Tetragonal CsLiMgS2 from first principles

The starting structure is a calculated one, made by putting other elements into a structure from the Materials Project or the Crystallography Open Database and relaxing it with the learned potential PET-OMat.

The geometry is from r2SCAN (VASP, 520 eV cutoff) under symmetry constraints. Single-point runs followed with the hybrid HSE06 (VASP).

Computing times, on virtual CPUs of a shared Intel Xeon server
Method | k-points | One run
r2SCAN (VASP) | 6×6×6 | 65 s on 1 CPU
LAK (VASP) | 6×6×6 | 1.8 min on 1 CPU
TM (VASP) | 6×6×6 | 3.7 min on 1 CPU
CAM-B3LYP (VASP) | 3×3×3 | 68 s on 1 CPU
HSE06 (VASP) | 3×3×3 | 53 s on 1 CPU
One run is the wall time to compute the 5-atom cell from scratch, at fixed geometry with those k-points, plus any analysis of its bands, orbitals and charges, which differs between methods.

The formation energy's elemental references include the S8 molecule. A mobility here is the drift mobility that phonons alone allow, with no impurities, defects or alloy disorder; a Hall mobility can be 0.6 to 2 times that. It is from the Boltzmann equation at the r2SCAN geometry, with bands fitted to a separate HSE06 run and spin–orbit coupling added. The phonons and couplings are PBEsol's, as the program for them takes no meta-GGA. The phonons are adjusted to match the speeds of sound and zone-centre vibrations of r2SCAN (VASP), and PBEsol's permittivity is lowered by a rule tuned to measured ones. In tests with r2SCAN the mobility was 0.7 to 1.2 times the highest measured one for the purest crystals (Si, Ge, GaAs and InP). Across 33 crystals this ratio was typically 1.3, as it was with PBEsol, and between 0.8 and 5 in four cases out of five. A change of under about 10% can be numerical. For electrons, two kinds of valley lie so close in energy that HSE06's usual error could change the mobility greatly. A review of the runs doubts the electron mobility at 300 K (mean over directions) from r2SCAN (VASP), as the result may have an error that comes from the set-up or the analysis.

The crystal is tetragonal (I-4m2). Its primitive cell in JSON:
{"lattice_angstrom": [[-4.1902, 0.0, 0.0], [0.0, 4.1902, 0.0], [2.0951, -2.0951, -7.0767]], "species": ["Li", "Mg", "S", "S", "Cs"], "fractional": [[0.25, 0.75, 0.5], [0.75, 0.25, 0.5], [0.6591, 0.6591, 0.3182], [0.3409, 0.3409, 0.6818], [0.0, 0.0, 0.0]]}

Property | Method and value
Band gap (eV) | r2SCAN gives 3.81, HSE06 gives 4.35
Formation energy (eV/atom) | r2SCAN gives −1.615
Volume per atom (Å³) | r2SCAN gives 24.85
Electron mobility at 300 K (mean over directions), in cm²/(V s) | r2SCAN gives 51.7

In r2SCAN the gap is indirect; the valence edge is mainly S p; the conduction edge is mainly Cs d and Mg p. CAM-B3LYP typically makes a semiconductor's gap 2.5 eV too wide. The hybrid CAM-B3LYP in the program VASP disagrees on the band gap, giving 7.41 eV. LDA in the program GPAW disagrees on the volume per atom, giving 22.98 Å³.

At 0 K, r2SCAN finds no imaginary vibration at the zone centre.